Trigonal Hf2TiCN2 from first principles

The starting structure is that of HfN (Fm-3m), with 1/3 of the Hf replaced by Ti and 1/3 of the N replaced by C in one ordered arrangement.

The geometry is from PBE (Quantum ESPRESSO, 45 Ry cutoff) under symmetry constraints. Values from the machine-learned potential SevenNet-l3i5 follow a separate relaxation.

Computing times, on virtual CPUs of a shared server
Method | k-points | One run
PBE (Quantum ESPRESSO) | 14×14×5 | 2.2 min on 2 CPUs
SevenNet-l3i5 | n/a | under 1 s on 1 CPU
One run is the wall time to compute the 6-atom cell from scratch, at fixed geometry with those k-points, plus any analysis of its bands, orbitals and charges, which differs between methods.

The density of states is a broadened average over interpolated bands, and can be 20% or more from the value at the Fermi level itself. The formation energy's elemental references include diamond-cubic C. The k-mesh alone can make changes of about 3% in the density of states, so its trend here is hardly resolved.

Formation energy (eV/atom): PBE gives −1.492, SevenNet-l3i5 gives −1.533
Volume per atom (Å³): PBE gives 11.34, SevenNet-l3i5 gives 11.36
Bulk modulus (GPa): SevenNet-l3i5 gives 233
Density of states at E_F (states/eV per atom): PBE gives 0.30

It has no band gap in PBE, and the states at the Fermi level are mainly Ti d and Hf d.

At 0 K, SevenNet-l3i5 finds no imaginary vibration in a supercell of 24 atoms.

data_Hf2TiCN2
_symmetry_space_group_name_H-M 'P3m1'
_symmetry_Int_Tables_number 156
_cell_length_a 3.19
_cell_length_b 3.19
_cell_length_c 7.722
_cell_angle_alpha 90
_cell_angle_beta 90
_cell_angle_gamma 120
loop_
_atom_site_label
_atom_site_fract_x
_atom_site_fract_y
_atom_site_fract_z
C1 0.6667 0.3333 0.1558
N1 0.3333 0.6667 0.8353
N2 0 0 0.5065
Ti1 0 0 0.0036
Hf1 0.6667 0.3333 0.6765
Hf2 0.3333 0.6667 0.3223